Relaxed structures: WSSe

In a sheet of WSSe, every W atom was replaced by Mo, Sn or Re. Each began in the structure of WSSe, and the atoms and the in-plane lattice relaxed within its symmetry.

A sheet of ReSSe, unstable to distortion according to a learned potential, relaxed in PBEsol (VASP):
3
Lattice="3.0709 0 0 -1.5355 2.6595 0 0 0 16.2241" pbc="T T F"
S 1.535 0.886 6.42
Re 0 1.773 7.966
Se 1.535 0.886 9.861
